Relaxed structures: CoAsS

Films of CoAsS with (010) faces were cut to different thicknesses. Each has the bulk's composition, and bare surfaces. The in-plane lattice was held at the bulk's, and all atoms relaxed.

CoAsS (Pca21), relaxed in HSE06 (our DFT code):
{"group": "Pca2_1", "cell": {"a": 5.545, "b": 5.552, "c": 5.54}, "sites": [["As", "4a", 0.1196, 0.6307, 0.1167], ["Co", "4a", 0.0054, 0.2403, 0.9992], ["S", "4a", 0.1164, 0.132, 0.3808]]}

CoAsS (Pca21), relaxed in PBEsol (VASP):
{"group": "Pca2_1", "cell": {"a": 5.501, "b": 5.505, "c": 5.495}, "sites": [["As", "4a", 0.1223, 0.6287, 0.1192], ["Co", "4a", 0.0076, 0.2379, 0], ["S", "4a", 0.1195, 0.1282, 0.3775]]}

CoAsS (Pca21), relaxed in PBEsol+U (our DFT code):
{"group": "Pca2_1", "cell": {"a": 5.513, "b": 5.519, "c": 5.508}, "sites": [["As", "4a", 0.1211, 0.6298, 0.118], ["Co", "4a", 0.0071, 0.2383, 0.9997], ["S", "4a", 0.1179, 0.1299, 0.379]]}

CoAsS (Pca21), relaxed in r2SCAN+rVV10 (our DFT code):
{"group": "Pca2_1", "cell": {"a": 5.543, "b": 5.549, "c": 5.537}, "sites": [["As", "4a", 0.1202, 0.6302, 0.1174], ["Co", "4a", 0.0053, 0.2405, 0.9994], ["S", "4a", 0.1177, 0.1304, 0.3799]]}

The (010) surface of CoAsS (Pca21), 5.5 Å film, relaxed in HSE06 (our DFT code):
12
Lattice="5.5399 0 0 0 5.5451 0 0 0 17.0862" pbc="T T F"
As 2.052 3.483 6.564
As 4.822 4.835 6.564
Co 0.052 2.786 7.394
Co 2.822 5.532 7.394
S 0.684 0.655 7.736
S 3.454 2.117 7.736
S 0.684 3.428 9.35
S 3.454 4.89 9.35
Co 0.052 0.013 9.693
Co 2.822 2.759 9.693
As 2.052 0.71 10.523
As 4.822 2.062 10.523

The (010) surface of CoAsS (Pca21), 5.5 Å film, relaxed in PBEsol (VASP):
12
Lattice="5.4949 0 0 0 5.5006 0 0 0 17.0862" pbc="T T F"
As 1.999 3.523 6.651
As 4.747 4.728 6.651
Co 2.795 0 7.454
Co 0.047 2.75 7.454
S 0.719 0.693 7.689
S 3.466 2.057 7.689
S 0.719 3.443 9.398
S 3.466 4.807 9.398
Co 0.047 0 9.632
Co 2.795 2.75 9.632
As 1.999 0.773 10.436
As 4.747 1.978 10.436

The (010) surface of CoAsS (Pca21), 5.5 Å film, relaxed in r2SCAN (our DFT code):
12
Lattice="5.5552 0 0 0 5.561 0 0 0 17.0862" pbc="T T F"
As 2.041 3.525 6.591
As 4.818 4.817 6.591
Co 0.056 2.799 7.412
Co 2.833 5.542 7.412
S 0.699 0.675 7.702
S 3.477 2.106 7.702
S 0.699 3.455 9.384
S 3.477 4.886 9.384
Co 0.056 0.019 9.675
Co 2.833 2.762 9.675
As 2.041 0.744 10.495
As 4.818 2.036 10.495

The (010) surface of CoAsS (Pca21), 5.5 Å film, relaxed in PBEsol+U (our DFT code):
12
Lattice="5.5081 0 0 0 5.5131 0 0 0 17.0862" pbc="T T F"
As 2.024 3.494 6.616
As 4.778 4.776 6.616
Co 2.801 0.002 7.424
Co 0.047 2.754 7.424
S 0.702 0.666 7.723
S 3.456 2.091 7.723
S 0.702 3.422 9.363
S 3.456 4.848 9.363
Co 2.801 2.759 9.662
Co 0.047 5.511 9.662
As 2.024 0.737 10.47
As 4.778 2.019 10.47

The (010) surface of CoAsS (Pca21), 5.5 Å film, relaxed in r2SCAN+rVV10 (our DFT code):
12
Lattice="5.5369 0 0 0 5.5427 0 0 0 17.0862" pbc="T T F"
As 2.034 3.512 6.588
As 4.803 4.803 6.588
Co 0.054 2.787 7.41
Co 2.822 5.527 7.41
S 0.698 0.672 7.708
S 3.467 2.099 7.708
S 0.698 3.443 9.378
S 3.467 4.871 9.378
Co 0.054 0.015 9.676
Co 2.822 2.756 9.676
As 2.034 0.74 10.499
As 4.803 2.031 10.499

The (010) surface of CoAsS (Pca21), 11.0 Å film, relaxed in HSE06 (our DFT code):
24
Lattice="5.5399 0 0 0 5.5451 0 0 0 22.5898" pbc="T T F"
As 2.021 3.479 6.509
As 4.791 4.839 6.509
Co 0.018 2.779 7.338
Co 2.788 5.538 7.338
S 0.644 0.645 7.746
S 3.414 2.127 7.746
S 0.7 3.421 9.261
S 3.47 4.896 9.261
Co 2.807 2.8 9.848
Co 0.037 5.517 9.848
As 2.157 0.664 10.566
As 4.926 2.108 10.566
As 2.157 3.437 12.024
As 4.926 4.881 12.024
Co 2.807 0.028 12.741
Co 0.037 2.745 12.741
S 0.7 0.649 13.329
S 3.47 2.124 13.329
S 0.644 3.418 14.844
S 3.414 4.9 14.844
Co 0.018 0.007 15.252
Co 2.788 2.766 15.252
As 2.021 0.706 16.081
As 4.791 2.067 16.081

The (010) surface of CoAsS (Pca21), 11.0 Å film, relaxed in PBEsol (VASP):
24
Lattice="5.4949 0 0 0 5.5006 0 0 0 22.5898" pbc="T T F"
As 1.955 3.527 6.598
As 4.702 4.724 6.598
Co 2.749 0.014 7.396
Co 0.002 2.737 7.396
S 0.663 0.66 7.752
S 3.41 2.09 7.752
S 0.73 3.419 9.265
S 3.477 4.832 9.265
Co 2.793 2.793 9.851
Co 0.045 5.457 9.851
As 2.137 0.675 10.582
As 4.884 2.075 10.582
As 2.137 3.425 12.008
As 4.884 4.826 12.008
Co 2.793 0.043 12.739
Co 0.045 2.707 12.739
S 0.73 0.669 13.324
S 3.477 2.082 13.324
S 0.663 3.411 14.838
S 3.41 4.84 14.838
Co 2.749 2.764 15.194
Co 0.002 5.487 15.194
As 1.955 0.777 15.991
As 4.702 1.974 15.991

The (010) surface of CoAsS (Pca21), 11.0 Å film, relaxed in r2SCAN (our DFT code):
24
Lattice="5.5552 0 0 0 5.561 0 0 0 22.5898" pbc="T T F"
As 2.01 3.525 6.532
As 4.787 4.816 6.532
Co 0.024 2.794 7.342
Co 2.801 5.547 7.342
S 0.664 0.659 7.708
S 3.442 2.122 7.708
S 0.704 3.441 9.254
S 3.482 4.9 9.254
Co 2.812 2.808 9.85
Co 0.034 5.533 9.85
As 2.156 0.669 10.566
As 4.933 2.112 10.566
As 2.156 3.449 12.023
As 4.933 4.892 12.023
Co 2.812 0.028 12.739
Co 0.034 2.753 12.739
S 0.704 0.66 13.336
S 3.482 2.12 13.336
S 0.664 3.439 14.881
S 3.442 4.902 14.881
Co 0.024 0.014 15.248
Co 2.801 2.767 15.248
As 2.01 0.745 16.058
As 4.787 2.036 16.058

The (010) surface of CoAsS (Pca21), 11.0 Å film, relaxed in PBEsol+U (our DFT code):
24
Lattice="5.5081 0 0 0 5.5131 0 0 0 22.5898" pbc="T T F"
As 1.977 3.494 6.571
As 4.731 4.776 6.571
Co 2.754 0.012 7.378
Co 0 2.745 7.378
S 0.647 0.649 7.764
S 3.401 2.107 7.764
S 0.721 3.411 9.264
S 3.475 4.858 9.264
Co 2.802 2.794 9.847
Co 0.048 5.476 9.847
As 2.152 0.668 10.574
As 4.906 2.088 10.574
As 2.152 3.425 12.015
As 4.906 4.845 12.015
Co 2.802 0.037 12.743
Co 0.048 2.719 12.743
S 0.721 0.655 13.325
S 3.475 2.102 13.325
S 0.647 3.406 14.826
S 3.401 4.864 14.826
Co 2.754 2.768 15.211
Co 0 5.502 15.211
As 1.977 0.737 16.019
As 4.731 2.019 16.019

The (010) surface of CoAsS (Pca21), 11.0 Å film, relaxed in r2SCAN+rVV10 (our DFT code):
24
Lattice="5.5369 0 0 0 5.5427 0 0 0 22.5898" pbc="T T F"
As 2.002 3.513 6.538
As 4.771 4.802 6.538
Co 0.021 2.782 7.351
Co 2.79 5.532 7.351
S 0.662 0.657 7.723
S 3.431 2.114 7.723
S 0.705 3.431 9.258
S 3.473 4.884 9.258
Co 2.803 2.801 9.853
Co 0.035 5.513 9.853
As 2.148 0.668 10.57
As 4.917 2.104 10.57
As 2.148 3.439 12.02
As 4.917 4.875 12.02
Co 2.803 0.029 12.737
Co 0.035 2.742 12.737
S 0.705 0.659 13.332
S 3.473 2.112 13.332
S 0.662 3.428 14.866
S 3.431 4.886 14.866
Co 0.021 0.011 15.239
Co 2.79 2.761 15.239
As 2.002 0.741 16.052
As 4.771 2.03 16.052

The (010) surface of CoAsS (Pca21), 16.5 Å film, relaxed in HSE06 (our DFT code):
36
Lattice="5.5399 0 0 0 5.5451 0 0 0 28.0934" pbc="T T F"
As 2.005 3.479 6.484
As 4.775 4.838 6.484
Co 0.002 2.779 7.315
Co 2.772 5.539 7.315
S 0.63 0.645 7.721
S 3.4 2.127 7.721
S 0.686 3.42 9.237
S 3.456 4.897 9.237
Co 2.793 2.802 9.825
Co 0.023 5.516 9.825
As 2.141 0.666 10.545
As 4.911 2.107 10.545
As 2.154 3.434 11.999
As 4.924 4.883 11.999
Co 2.803 0.029 12.714
Co 0.033 2.744 12.714
S 0.69 0.647 13.313
S 3.46 2.125 13.313
S 0.69 3.42 14.78
S 3.46 4.898 14.78
Co 2.803 2.801 15.38
Co 0.033 5.516 15.38
As 2.154 0.662 16.094
As 4.924 2.111 16.094
As 2.141 3.438 17.549
As 4.911 4.879 17.549
Co 2.793 0.029 18.268
Co 0.023 2.744 18.268
S 0.686 0.648 18.856
S 3.456 2.125 18.856
S 0.63 3.418 20.372
S 3.4 4.9 20.372
Co 0.002 0.006 20.778
Co 2.772 2.766 20.778
As 2.005 0.707 21.609
As 4.775 2.066 21.609

The (010) surface of CoAsS (Pca21), 16.5 Å film, relaxed in PBEsol (VASP):
36
Lattice="5.4949 0 0 0 5.5006 0 0 0 28.0934" pbc="T T F"
As 1.934 3.528 6.597
As 4.681 4.723 6.597
Co 2.729 0.014 7.395
Co 5.476 2.737 7.395
S 0.643 0.66 7.751
S 3.39 2.09 7.751
S 0.709 3.417 9.264
S 3.456 4.834 9.264
Co 2.772 2.794 9.848
Co 0.025 5.457 9.848
As 2.115 0.678 10.583
As 4.863 2.072 10.583
As 2.134 3.419 12.005
As 4.881 4.832 12.005
Co 2.788 0.041 12.735
Co 0.041 2.709 12.735
S 0.715 0.661 13.34
S 3.463 2.089 13.34
S 0.715 3.411 14.754
S 3.463 4.84 14.754
Co 2.788 2.791 15.358
Co 0.041 5.46 15.358
As 2.134 0.669 16.088
As 4.881 2.081 16.088
As 2.115 3.429 17.51
As 4.863 4.822 17.51
Co 2.772 0.044 18.245
Co 0.025 2.707 18.245
S 0.709 0.667 18.829
S 3.456 2.083 18.829
S 0.643 3.41 20.342
S 3.39 4.841 20.342
Co 2.729 2.764 20.699
Co 5.476 5.487 20.699
As 1.934 0.778 21.496
As 4.681 1.972 21.496

The (010) surface of CoAsS (Pca21), 16.5 Å film, relaxed in r2SCAN (our DFT code):
36
Lattice="5.5552 0 0 0 5.561 0 0 0 28.0934" pbc="T T F"
As 1.993 3.527 6.501
As 4.771 4.815 6.501
Co 0.008 2.794 7.313
Co 2.786 5.547 7.313
S 0.649 0.659 7.677
S 3.427 2.122 7.677
S 0.691 3.44 9.222
S 3.469 4.901 9.222
Co 2.798 2.809 9.818
Co 0.021 5.532 9.818
As 2.141 0.671 10.538
As 4.919 2.11 10.538
As 2.157 3.444 11.992
As 4.934 4.898 11.992
Co 2.81 0.027 12.706
Co 0.033 2.754 12.706
S 0.695 0.656 13.318
S 3.473 2.124 13.318
S 0.695 3.437 14.775
S 3.473 4.905 14.775
Co 2.81 2.807 15.388
Co 0.033 5.534 15.388
As 2.157 0.663 16.102
As 4.934 2.117 16.102
As 2.141 3.451 17.556
As 4.919 4.89 17.556
Co 2.798 0.029 18.275
Co 0.021 2.752 18.275
S 0.691 0.66 18.871
S 3.469 2.121 18.871
S 0.649 3.439 20.416
S 3.427 4.902 20.416
Co 0.008 0.014 20.78
Co 2.786 2.767 20.78
As 1.993 0.746 21.592
As 4.771 2.034 21.592

The (010) surface of CoAsS (Pca21), 16.5 Å film, relaxed in PBEsol+U (our DFT code):
36
Lattice="5.5081 0 0 0 5.5131 0 0 0 28.0934" pbc="T T F"
As 1.953 3.497 6.565
As 4.707 4.773 6.565
Co 2.731 0.012 7.374
Co 5.485 2.745 7.374
S 0.626 0.649 7.755
S 3.38 2.107 7.755
S 0.701 3.41 9.258
S 3.455 4.86 9.258
Co 2.782 2.795 9.84
Co 0.028 5.475 9.84
As 2.13 0.671 10.571
As 4.885 2.086 10.571
As 2.148 3.421 12.008
As 4.902 4.848 12.008
Co 2.798 0.038 12.733
Co 0.043 2.719 12.733
S 0.71 0.653 13.329
S 3.464 2.104 13.329
S 0.71 3.41 14.764
S 3.464 4.86 14.764
Co 2.798 2.794 15.36
Co 0.043 5.475 15.36
As 2.148 0.665 16.086
As 4.902 2.092 16.086
As 2.13 3.428 17.523
As 4.885 4.842 17.523
Co 2.782 0.039 18.253
Co 0.028 2.718 18.253
S 0.701 0.654 18.836
S 3.455 2.103 18.836
S 0.626 3.406 20.338
S 3.38 4.864 20.338
Co 2.731 2.769 20.72
Co 5.485 5.501 20.72
As 1.953 0.74 21.528
As 4.707 2.016 21.528

The (010) surface of CoAsS (Pca21), 16.5 Å film, relaxed in r2SCAN+rVV10 (our DFT code):
36
Lattice="5.5369 0 0 0 5.5427 0 0 0 28.0934" pbc="T T F"
As 1.985 3.514 6.515
As 4.754 4.8 6.515
Co 0.006 2.782 7.33
Co 2.774 5.532 7.33
S 0.647 0.657 7.701
S 3.415 2.114 7.701
S 0.691 3.43 9.235
S 3.459 4.884 9.235
Co 2.789 2.802 9.83
Co 0.021 5.512 9.83
As 2.133 0.67 10.55
As 4.902 2.101 10.55
As 2.149 3.434 11.997
As 4.917 4.88 11.997
Co 2.801 0.028 12.712
Co 0.033 2.743 12.712
S 0.695 0.655 13.322
S 3.464 2.116 13.322
S 0.695 3.426 14.771
S 3.464 4.888 14.771
Co 2.801 2.8 15.382
Co 0.033 5.515 15.382
As 2.149 0.663 16.096
As 4.917 2.109 16.096
As 2.133 3.442 17.544
As 4.902 4.872 17.544
Co 2.789 0.031 18.264
Co 0.021 2.741 18.264
S 0.691 0.658 18.858
S 3.459 2.113 18.858
S 0.647 3.428 20.392
S 3.415 4.886 20.392
Co 0.006 0.01 20.764
Co 2.774 2.761 20.764
As 1.985 0.742 21.578
As 4.754 2.029 21.578
